Orthorhombic Eu2Ir3Pb5 from first principles

The starting structure is that of Dy2Rh3Sn5 (Cmc21), with Dy replaced by Eu, Rh replaced by Ir, and Sn replaced by Pb.

VASP relaxed the atoms and the lattice in PBE+U, with PBE PAW potentials (Eu, Ir, Pb_d), a 520 eV cutoff, Gaussian smearing of 0.1 eV, U = 6 eV on Eu f and 6×4×6 k-points along the computed cell's own vectors. The spins are collinear and spin–orbit coupling is left out, so no moment has an orbital part. An atom's moment is the part within a sphere round it, so the atoms' moments needn't add up to the cell's.

Computing times, on virtual CPUs of a shared Intel Xeon server
Method | k-points | Work | Runs | Total CPU time
PBE+U (VASP) | 6×4×6 | 1 cell of 20 atoms, relaxed | 5 | 150 h
A total includes any relaxation, mostly from another method's geometry, and further runs for band edges, spin states, other properties or references, whose cells and meshes can differ.

The PBE+U formation energy is against the pure elements, each relaxed by the same method, and has no fitted corrections. In a test on known compounds, such values lay typically 0.05 eV per atom from measured enthalpies, and over 0.18 in one case of ten. It doesn't show whether the crystal is stable against other compounds.

Net spin moment of the 20-atom cell: PBE+U gives 28.33 μB
Formation energy: PBE+U gives −0.151 eV/atom
Volume: PBE+U gives 24.69 Å³ per atom

In PBE+U the state given has parallel spins, and no gap or one of under 0.1 eV. Its spins started with sizes of 7 μB on Eu. The crystal was relaxed from a start with parallel spins. No other order was tried, so the true one is left open. The relaxation kept the symmetry of the atoms and their starting spins. Any distortions of under 0.02 Å were then averaged out.

The crystal is orthorhombic (Cmc21). Its 20-atom cell in fractional coordinates:
a, b, c = 4.624, 7.62, 14.204 Å; α, β, γ = 90°, 80.63°, 90°
Eu 0.8267 0.7675 0.3466
Eu 0.1733 0.2675 0.6534
Eu 0.5234 0.728 0.9533
Eu 0.4766 0.228 0.0467
Ir 0.9521 0.5183 0.0959
Ir 0.0479 0.0183 0.9041
Ir 0.2239 0.7689 0.5522
Ir 0.7761 0.2689 0.4478
Ir 0.6061 0.4749 0.7879
Ir 0.3939 0.9749 0.2121
Pb 0.123 0.7373 0.754
Pb 0.877 0.2373 0.246
Pb 0.2951 0.0543 0.4097
Pb 0.7049 0.5543 0.5903
Pb 0.4035 0.6013 0.1931
Pb 0.5965 0.1013 0.8069
Pb 0.0488 0.3977 0.9024
Pb 0.9512 0.8977 0.0976
Pb 0.7096 0.9798 0.5809
Pb 0.2904 0.4798 0.4191

Spin moments in μB, in the same order of atoms:
PBE+U: 6.74 6.74 6.72 6.72 −0.04 −0.04 −0.03 −0.03 −0.02 −0.02 0.00 0.00 0.00 0.00 0.01 0.01 0.00 0.00 0.00 0.00